Relaxed structures: ZnSnN2

Films of ZnSnN2 with (110) faces were cut to different thicknesses. Each has the bulk's composition, and bare surfaces. The in-plane lattice was held at the bulk's, and all atoms relaxed.

ZnSnN2 (I-42d), relaxed in HSE06:
{"group": "I-42d", "cell": {"a": 4.749, "c": 9.558}, "sites": [["N", "8d", 0.2496, 0.75, 0.625], ["Sn", "4b", 0, 0, 0.5], ["Zn", "4a", 0, 0, 0]]}

ZnSnN2 (I-42d), relaxed in r2SCAN+SOC:
{"group": "I-42d", "cell": {"a": 4.745, "c": 9.573}, "sites": [["N", "8d", 0.2468, 0.75, 0.125], ["Sn", "4b", 0, 0, 0.5], ["Zn", "4a", 0, 0, 0]]}

The (110) surface of ZnSnN2 (I-42d), 5.0 Å film, relaxed in HSE06:
12
Lattice="5.8407 0.0108 0 -1.9897 5.4914 0 0 0 16.3859" pbc="T T F"
N 1.945 4.724 6.438
N 0.043 2.007 6.526
Sn 5.698 0.038 6.654
Zn 1.778 2.847 6.681
N 2.967 1.988 8.23
Sn -0.969 2.727 8.193
N -0.916 4.774 8.156
Zn 0.995 5.452 8.193
Zn 5.7 0.117 9.704
Sn 1.851 2.876 9.732
N 0.054 2.024 9.86
N 2.003 4.809 9.948

The (110) surface of ZnSnN2 (I-42d), 5.0 Å film, relaxed in PBEsol:
12
Lattice="5.837 -0.0001 0 -1.9987 5.4841 0 0 0 16.3859" pbc="T T F"
N 0.045 2.03 6.498
N 1.924 4.716 6.462
Sn 5.719 0.028 6.62
Zn 1.763 2.853 6.735
N 2.949 1.954 8.214
Sn -0.971 2.722 8.193
N -0.906 4.787 8.172
Zn 1.004 5.425 8.193
Zn 5.679 0.108 9.651
Sn 1.852 2.843 9.766
N 0.027 2.005 9.888
N 1.985 4.803 9.923

The (110) surface of ZnSnN2 (I-42d), 5.0 Å film, relaxed in r2SCAN:
12
Lattice="5.8466 0.0038 0 -1.9983 5.4945 0 0 0 16.3859" pbc="T T F"
N 0.047 2.024 6.513
N 1.937 4.729 6.467
Sn 5.73 0.029 6.607
Zn 1.769 2.859 6.718
N 2.957 1.974 8.226
Sn -0.973 2.729 8.193
N -0.916 4.789 8.16
Zn 0.995 5.448 8.193
Zn 5.691 0.112 9.668
Sn 1.86 2.85 9.779
N 0.039 2.012 9.873
N 1.992 4.808 9.919

The (110) surface of ZnSnN2 (I-42d), 5.0 Å film, relaxed in r2SCAN+SOC:
12
Lattice="5.8456 0.0041 0 -1.9977 5.4937 0 0 0 16.3859" pbc="T T F"
N 0.048 2.024 6.513
N 1.937 4.729 6.467
Sn 5.729 0.03 6.607
Zn 1.77 2.859 6.719
N 2.957 1.974 8.226
Sn -0.973 2.728 8.193
N -0.916 4.788 8.159
Zn 0.995 5.447 8.193
Zn 5.689 0.111 9.667
Sn 1.86 2.85 9.779
N 0.039 2.011 9.873
N 1.992 4.807 9.919

The (110) surface of ZnSnN2 (I-42d), 6.7 Å film, relaxed in HSE06:
16
Lattice="5.8407 0.0108 0 -1.9897 5.4914 0 0 0 18.0594" pbc="T T F"
N 1.933 4.752 6.43
N 0.058 2.014 6.542
Sn 5.685 0.053 6.725
Zn 1.79 2.874 6.723
Zn 2.953 0.013 8.043
N 2.944 2.043 8.182
Sn -0.966 2.73 8.168
N -0.918 4.779 8.174
N 0.023 2.038 9.877
Sn 1.954 2.735 9.892
N 2.002 4.784 9.886
Zn 0.033 0.008 10.016
Sn 2.765 0.047 11.335
Zn 4.711 2.879 11.336
N 2.979 2.02 11.517
N -0.987 4.747 11.629

The (110) surface of ZnSnN2 (I-42d), 6.7 Å film, relaxed in PBEsol:
16
Lattice="5.837 -0.0001 0 -1.9987 5.4841 0 0 0 18.0594" pbc="T T F"
N 0.053 2.031 6.512
N 1.902 4.738 6.456
Sn 5.696 0.038 6.713
Zn 1.769 2.873 6.763
Zn 0.973 5.481 8.072
N 2.925 2.009 8.166
Sn -0.973 2.721 8.165
N -0.91 4.787 8.204
N 0.007 2.009 9.893
Sn 1.946 2.721 9.894
N 2.008 4.787 9.855
Zn -1.946 5.481 9.987
Sn 2.777 0.038 11.346
Zn 4.688 2.873 11.296
N 2.972 2.031 11.547
N -1.016 4.738 11.603

The (110) surface of ZnSnN2 (I-42d), 6.7 Å film, relaxed in r2SCAN:
16
Lattice="5.8466 0.0038 0 -1.9983 5.4945 0 0 0 18.0594" pbc="T T F"
N 0.057 2.026 6.523
N 1.917 4.75 6.455
Sn 5.707 0.04 6.695
Zn 1.779 2.877 6.744
Zn 2.966 0.006 8.064
N 2.935 2.027 8.174
Sn -0.974 2.728 8.162
N -0.918 4.791 8.187
N 0.012 2.025 9.885
Sn 1.95 2.73 9.898
N 2.005 4.793 9.872
Zn 0.042 0.004 9.995
Zn 4.703 2.879 11.315
Sn 2.784 0.038 11.365
N 2.981 2.028 11.536
N -1.007 4.748 11.604

The (110) surface of ZnSnN2 (I-42d), 6.7 Å film, relaxed in r2SCAN+SOC:
16
Lattice="5.8456 0.0041 0 -1.9977 5.4937 0 0 0 18.0594" pbc="T T F"
N 0.057 2.026 6.523
N 1.917 4.75 6.455
Sn 5.707 0.04 6.695
Zn 1.779 2.877 6.745
Zn 2.965 0.006 8.064
N 2.934 2.027 8.175
Sn -0.974 2.727 8.162
N -0.918 4.79 8.187
N 0.012 2.025 9.885
Sn 1.949 2.729 9.898
N 2.005 4.792 9.872
Zn 0.042 0.004 9.995
Zn 4.702 2.879 11.314
Sn 2.784 0.038 11.365
N 2.98 2.028 11.536
N -1.006 4.748 11.604

The (110) surface of ZnSnN2 (I-42d), 8.4 Å film, relaxed in HSE06:
20
Lattice="5.8407 0.0108 0 -1.9897 5.4914 0 0 0 19.7329" pbc="T T F"
N 1.903 4.742 6.41
N 0.043 2.013 6.555
Sn 5.648 0.052 6.697
Zn 1.782 2.864 6.72
Zn 0.956 5.476 8.088
N 2.942 2.03 8.184
Sn -0.971 2.723 8.197
N -0.952 4.775 8.163
N 1.939 4.791 9.839
N 0.013 2.04 9.894
Sn 1.958 2.728 9.866
Zn -1.965 5.474 9.866
N 2.951 2.043 11.549
Sn 0.96 5.482 11.536
Zn -0.967 2.729 11.645
N -0.961 4.761 11.57
Sn 5.736 0.177 13.036
Zn 1.77 2.848 13.013
N 1.975 4.773 13.178
N 0.047 2.09 13.323

The (110) surface of ZnSnN2 (I-42d), 8.4 Å film, relaxed in PBEsol:
20
Lattice="5.837 -0.0001 0 -1.9987 5.4841 0 0 0 19.7329" pbc="T T F"
N 1.874 4.734 6.426
N 0.041 2.033 6.53
Sn 5.657 0.042 6.696
Zn 1.762 2.871 6.76
Zn 0.962 5.46 8.097
N 2.927 2.001 8.166
Sn -0.972 2.718 8.201
N -0.938 4.786 8.194
N 1.946 4.793 9.817
N 0.001 2.014 9.915
Sn 1.955 2.717 9.866
Zn -1.968 5.463 9.866
N -0.98 4.727 11.539
Sn 0.952 5.466 11.532
N 2.96 2.049 11.567
Zn -0.962 2.711 11.636
Sn 5.736 0.155 13.037
Zn 1.744 2.845 12.973
N 1.942 4.75 13.203
N 0.032 2.103 13.307

The (110) surface of ZnSnN2 (I-42d), 8.4 Å film, relaxed in r2SCAN:
20
Lattice="5.8466 0.0038 0 -1.9983 5.4945 0 0 0 19.7329" pbc="T T F"
N 1.889 4.744 6.427
N 0.044 2.027 6.539
Sn 5.67 0.042 6.674
Zn 1.772 2.873 6.738
Zn 0.958 5.476 8.094
N 2.935 2.017 8.172
Sn -0.974 2.723 8.195
N -0.947 4.788 8.178
N 1.945 4.799 9.828
N 0.005 2.028 9.905
Sn 1.957 2.726 9.866
Zn -1.972 5.476 9.866
Sn 0.956 5.481 11.538
N 2.958 2.05 11.561
Zn -0.969 2.723 11.639
N -0.975 4.749 11.555
Zn 1.756 2.85 12.995
Sn 5.75 0.156 13.059
N 1.959 4.763 13.194
N 0.038 2.099 13.306

The (110) surface of ZnSnN2 (I-42d), 8.4 Å film, relaxed in r2SCAN+SOC:
20
Lattice="5.8456 0.0041 0 -1.9977 5.4937 0 0 0 19.7329" pbc="T T F"
N 1.889 4.744 6.427
N 0.044 2.026 6.539
Sn 5.67 0.043 6.675
Zn 1.772 2.873 6.738
Zn 0.959 5.476 8.094
N 2.935 2.017 8.172
Sn -0.974 2.723 8.195
N -0.947 4.788 8.178
N 1.944 4.799 9.828
N 0.005 2.028 9.905
Sn 1.957 2.726 9.866
Zn -1.971 5.475 9.866
Sn 0.956 5.481 11.538
N 2.958 2.05 11.561
Zn -0.969 2.722 11.639
N -0.975 4.748 11.555
Zn 1.755 2.85 12.995
Sn 5.749 0.156 13.058
N 1.959 4.762 13.194
N 0.037 2.098 13.305

The (110) surface of ZnSnN2 (I-42d), 10.0 Å film, relaxed in HSE06:
24
Lattice="5.8407 0.0108 0 -1.9897 5.4914 0 0 0 21.4064" pbc="T T F"
N 1.905 4.756 6.417
N 0.044 2.028 6.547
Sn 5.65 0.068 6.692
Zn 1.783 2.877 6.729
Zn 0.957 5.489 8.088
N 2.94 2.042 8.193
Sn -0.976 2.744 8.178
N -0.95 4.792 8.152
N 1.948 4.791 9.844
N 0.013 2.056 9.875
Sn 1.963 2.73 9.89
Zn -1.959 5.49 9.88
Zn -0.965 2.744 11.526
N -0.981 4.802 11.532
Sn 0.968 5.476 11.517
N 2.943 2.046 11.563
N 1.945 4.787 13.213
Sn -1.971 5.489 13.229
N 0.045 2.046 13.255
Zn 1.952 2.743 13.319
Zn 2.778 0.132 14.678
Sn 4.656 2.813 14.714
N -0.951 4.774 14.859
N 2.9 2.01 14.99

The (110) surface of ZnSnN2 (I-42d), 10.0 Å film, relaxed in PBEsol:
24
Lattice="5.837 -0.0001 0 -1.9987 5.4841 0 0 0 21.4064" pbc="T T F"
N 1.871 4.744 6.433
N 0.04 2.047 6.532
Sn 5.654 0.055 6.694
Zn 1.763 2.881 6.774
Zn 0.959 5.471 8.097
N 2.923 2.011 8.18
Sn -0.98 2.737 8.19
N -0.94 4.802 8.183
N 1.953 4.789 9.821
N -0.001 2.029 9.902
Sn 1.958 2.715 9.897
Zn -1.965 5.478 9.874
Zn -0.965 2.736 11.532
N -1 4.771 11.504
Sn 0.959 5.457 11.51
N 2.952 2.047 11.585
N 0.06 2.06 13.223
N 1.923 4.753 13.226
Sn -1.979 5.479 13.216
Zn 1.958 2.729 13.309
Zn 2.762 0.139 14.633
Sn 4.655 2.797 14.712
N -0.96 4.789 14.875
N 2.87 2.002 14.973

The (110) surface of ZnSnN2 (I-42d), 10.0 Å film, relaxed in r2SCAN:
24
Lattice="5.8466 0.0038 0 -1.9983 5.4945 0 0 0 21.4064" pbc="T T F"
N 1.888 4.755 6.431
N 0.044 2.041 6.538
Sn 5.67 0.056 6.671
Zn 1.773 2.884 6.75
Zn 0.957 5.488 8.091
N 2.932 2.027 8.184
Sn -0.982 2.742 8.181
N -0.947 4.804 8.166
N 1.952 4.797 9.829
N 0.004 2.043 9.891
Sn 1.961 2.726 9.894
Zn -1.967 5.491 9.874
Zn -0.968 2.743 11.533
N -0.995 4.791 11.516
Sn 0.962 5.473 11.512
N 2.951 2.05 11.577
N 0.052 2.057 13.241
N 1.933 4.774 13.222
Sn -1.981 5.49 13.225
Zn 1.956 2.741 13.315
Zn 2.772 0.137 14.656
Sn 4.67 2.803 14.736
N -0.955 4.788 14.869
N 2.887 2.008 14.975

The (110) surface of ZnSnN2 (I-42d), 10.0 Å film, relaxed in r2SCAN+SOC:
24
Lattice="5.8456 0.0041 0 -1.9977 5.4937 0 0 0 21.4064" pbc="T T F"
N 1.888 4.755 6.433
N 0.044 2.04 6.538
Sn 5.669 0.056 6.671
Zn 1.772 2.884 6.75
Zn 0.957 5.487 8.092
N 2.931 2.027 8.184
Sn -0.982 2.742 8.181
N -0.947 4.803 8.166
N 1.952 4.796 9.83
N 0.004 2.043 9.891
Sn 1.96 2.725 9.894
Zn -1.966 5.489 9.874
Zn -0.968 2.742 11.533
N -0.995 4.79 11.516
Sn 0.962 5.472 11.513
N 2.951 2.05 11.577
N 0.052 2.056 13.24
N 1.932 4.774 13.222
Sn -1.98 5.489 13.225
Zn 1.956 2.74 13.314
Zn 2.771 0.137 14.656
Sn 4.67 2.803 14.735
N -0.955 4.787 14.869
N 2.887 2.009 14.974
